Relaxed structures: AlCl3

Biaxial strain was applied to AlCl3 in the (001) plane. Positive strain is tensile. The atoms and the rest of the lattice relaxed, so that the only stress is the imposed one.

AlCl3 (C2/m), -1.5% biaxial strain in the (001) plane, relaxed in PBE+D3(BJ) (VASP):
{"group": "C2/m", "cell": {"a": 5.846, "b": 10.119, "c": 6.192, "beta": 107.89}, "sites": [["Al", "4g", 0, 0.1666, 0], ["Cl", "4i", 0.2205, 0, 0.2283], ["Cl", "8j", 0.25, 0.3238, 0.2267]]}

AlCl3 (C2/m), -2.25% biaxial strain in the (001) plane, relaxed in PBE+D3(BJ) (VASP):
{"group": "C2/m", "cell": {"a": 5.802, "b": 10.042, "c": 6.202, "beta": 107.84}, "sites": [["Al", "4g", 0, 0.1666, 0], ["Cl", "4i", 0.2232, 0, 0.2285], ["Cl", "8j", 0.2496, 0.3247, 0.227]]}

AlCl3 (C2/m), -2.25% biaxial strain in the (001) plane, other dimensions held, relaxed in PBE+D3(BJ) (VASP):
{"group": "C2/m", "cell": {"a": 5.802, "b": 10.042, "c": 6.164, "beta": 107.79}, "sites": [["Al", "4g", 0, 0.1666, 0], ["Cl", "4i", 0.223, 0, 0.2297], ["Cl", "8j", 0.2493, 0.3248, 0.2281]]}
